Orthorhombic Ni3Ag3GaBi from first principles

The starting structure is that of Ag3Sn (Pmmn), with Sn replaced by equal parts of Ga and Bi and half of the Ag replaced by Ni in one ordered arrangement.

The geometry is from PBEsol (Quantum ESPRESSO, 100 Ry cutoff) under symmetry constraints. Values from the machine-learned potential PET-OMat-S and PBE (VASP) follow a separate relaxation.

Computing times, on virtual CPUs of a shared server
Method | k-points | One run
PBEsol (Quantum ESPRESSO) | 10×7×7 | 4.2 min on 16 CPUs
PBE (VASP) | 10×7×7 | not given
TPSS (VASP) | 10×7×7 | not given
PET-OMat-S | n/a | under 1 s on 1 CPU
One run is the wall time to compute the 8-atom cell from scratch, at fixed geometry with those k-points, plus any analysis of its bands, orbitals and charges, which differs between methods.

The density of states is a broadened average over interpolated bands, and can be 20% or more from the value at the Fermi level itself. The properties listed below are for a state with no moment on Ni. The k-mesh alone can make changes of about 3% in the density of states, so its trend here is hardly resolved.

Method | Formation energy (eV/atom) | Volume per atom (Å³) | Bulk modulus (GPa) | Density of states at E_F (states/eV per atom)
PBEsol | 0.125 | 15.99 | n/a | 0.55
PET-OMat-S | 0.123 | 17.05 | 82 | n/a
PBE | 0.118 | 17.08 | n/a | 0.58

It has no band gap in PBEsol, and the states at the Fermi level are mainly Ni d.

At 0 K, PET-OMat-S finds no imaginary vibration in a supercell of 64 atoms. In PBEsol it is unstable against its elements.

data_Ni3Ag3GaBi
_symmetry_space_group_name_H-M 'Pmm2'
_symmetry_Int_Tables_number 25
_cell_length_a 3.912
_cell_length_b 5.556
_cell_length_c 5.886
_cell_angle_alpha 90
_cell_angle_beta 90
_cell_angle_gamma 90
loop_
_atom_site_label
_atom_site_fract_x
_atom_site_fract_y
_atom_site_fract_z
Ni1 0 0.5 0.2788
Ni2 0.5 0.2402 0.2045
Ga1 0 0 0.2947
Ag1 0.5 0 0.6327
Ag2 0 0.2484 0.8978
Bi1 0.5 0.5 0.589